Crystal record: Ag3BiS4 (I-42m)

This crystal was derived from Ag3AsS4 (I-42m) by replacing As by Bi.

How was it computed?
We optimised the atoms and lattice with plane-wave r2SCAN, keeping the symmetry. For comparison we relaxed it with PBEsol.

Computing times, on virtual CPUs of a shared AMD EPYC server
Method | k-points | One run
r2SCAN | 9×9×9 | 2 min on 1 CPU
PBEsol | 9×9×9 | 1.8 min on 1 CPU
r2SCAN+SOC | 9×9×9 | 2 min on 2 CPUs
HSE06 | 9×9×9 | 1.8 min on 16 CPUs
One run is the wall time to compute the 8-atom cell from scratch, at fixed geometry with those k-points, plus any analysis of its bands, orbitals and charges, which differs between methods.

The formation energy's elemental references include the S8 molecule. For the thermal conductivity, force constants were fitted to randomly displaced supercells, with k-meshes of their own, for the phonons' Boltzmann equation with three-phonon, four-phonon and isotope scattering. The crystal is perfect, ordered and at its 0 K volume, and conduction and scattering by electrons are left out. With r2SCAN or PBEsol, half of about 90 measured crystals came within a fifth and nine in ten within a factor of 2, not counting the softest and most anharmonic, for which no value is given. Heat that tunnels between modes is added, by Wigner's formula. Where a gap was too narrow for Born charges, long-range dipole forces are left out, which in tests changed a value by up to about 10%.

What does the calculation predict?
Formation energy (eV/atom): r2SCAN gives −0.107, PBEsol gives −0.052
Volume per atom (Å³): r2SCAN gives 24.94, PBEsol gives 23.98
Mean lattice thermal conductivity at 300 K (W/(m K)): r2SCAN gives 0.801
Bulk modulus (GPa): PBEsol gives 63

It has no band gap in r2SCAN, and the states at the Fermi level are mainly S p and Ag d.

What is known of its stability?
At 0 K, r2SCAN finds no imaginary vibration at the zone centre.

Where are the atoms?
data_Ag3BiS4
_symmetry_space_group_name_H-M 'I-42m'
_symmetry_Int_Tables_number 121
_cell_length_a 5.843
_cell_length_b 5.843
_cell_length_c 11.69
_cell_angle_alpha 90
_cell_angle_beta 90
_cell_angle_gamma 90
loop_
_atom_site_label
_atom_site_fract_x
_atom_site_fract_y
_atom_site_fract_z
S1 0.2476 0.2476 0.127
Bi1 0 0 0.5
Ag1 0 0 0
Ag2 0 0.5 0.25